Crystal record: HfRuTi2O8 (P2)

This crystal was modelled from HfZrTi2O8 (P2; itself made from TiO2 by substitution) by replacing Zr by Ru.

Structure relaxed by PBE in a DFT program. Relaxed separately: the machine-learned potential PET-OMat-S.

Computing times, on virtual CPUs of a shared Intel Xeon (Granite Rapids) server
Method | k-points | One run
PBE | 7×6×7 | 89 s on 12 CPUs
PET-OMat-S | n/a | under 1 s on 1 CPU
One run is the wall time to compute the 12-atom cell from scratch, at fixed geometry with those k-points, plus any analysis of its bands, orbitals and charges, which differs between methods.

The density of states is a broadened average over interpolated bands, and can be 20% or more from the value at the Fermi level itself. PBE often misses the gap of magnetic compounds like this one. Bulk HfRuTi2O8 was computed with parallel spins. At its relaxed geometry under PBE, the lower of two antiparallel starts ends about 20 meV per magnetic atom higher, and no other order was tried.

Property | PBE | PET-OMat-S
Formation energy (eV/atom) | −2.532 | n/a
Spin moment per atom (μB) | 0.17 | n/a
Volume per atom (Å³) | 12.44 | 12.44
Density of states within 0.4 eV of E_F (states/eV per atom) | 0.28 | n/a

It has no band gap in PBE, and the states at the Fermi level are mainly Ru d and O p.

At 0 K, PET-OMat-S finds it unstable against strain.

data_HfRuTi2O8
_symmetry_space_group_name_H-M 'P2'
_symmetry_Int_Tables_number 3
_cell_length_a 5.504
_cell_length_b 5.516
_cell_length_c 5.617
_cell_angle_alpha 90
_cell_angle_beta 118.9
_cell_angle_gamma 90
loop_
_atom_site_label
_atom_site_fract_x
_atom_site_fract_y
_atom_site_fract_z
O1 0.2929 0.7493 0.0822
O2 0.2115 0.99 0.4079
O3 0.7817 0.2543 0.0686
O4 0.3041 0.5082 0.5953
Ti1 0.5 0.7464 0.5
Ti2 0.5 0.5035 0
Ru1 0 0.9956 0
Hf1 0 0.251 0.5